Crystal record: YbZrO2Cl2 (P4mm)

YbZrO2Cl2 was derived from EuHfO2Cl2 (P4mm; itself made from DyOCl by substitution) by replacing Hf by Zr, then replacing Eu by Yb.

VASP relaxed the cell in PBEsol, with PBE PAW potentials (O, Cl, Zr_sv, Yb_2), a 520 eV cutoff, Gaussian smearing of 0.1 eV.

Computing times, on virtual CPUs of a shared server
Method | k-points | One run
PBEsol (VASP) | 10×10×5 | 1.9 min on 1 CPU
One run is the wall time to compute the 6-atom cell from scratch, at fixed geometry with those k-points, plus any analysis of its bands, orbitals and charges, which differs between methods.

PBEsol: The 4f electrons are frozen in the core as in Yb2+, so there are no 4f levels or moments; without U the 4f levels lie too near the Fermi level. PBEsol (VASP): With the Yb_2 pseudopotential, volumes can be far from those in all-electron runs with the same functional: YbO's is 5% smaller and YbF2's over 10% smaller, while YbS's is 4% larger.

The crystal is tetragonal (P4mm). Its primitive cell in POSCAR format:
YbZrO2Cl2
1.0
3.6455 0 0
0 3.6455 0
0 0 7.0418
O Cl Yb Zr
2 2 1 1
Direct
0 0.5 0.0139
0.5 0 0.0139
0 0 0.6529
0.5 0.5 0.3584
0.5 0.5 0.819
0 0 0.1418

Zr has 4 Cl at 3.00 and 4 O at 2.03 Å.

Property | PBEsol
Band gap (eV) | 2.67
Formation energy (eV/atom) | −2.988
Volume per atom (Å³) | 15.60
Harmonic-mean electron mass (m_e) | 1.204

In PBEsol the gap is direct; the valence edge is mainly O p; the conduction edge is mainly Zr d. The machine-learned potential MACE-MPA-0 has no result, as it relaxes the crystal to another structure.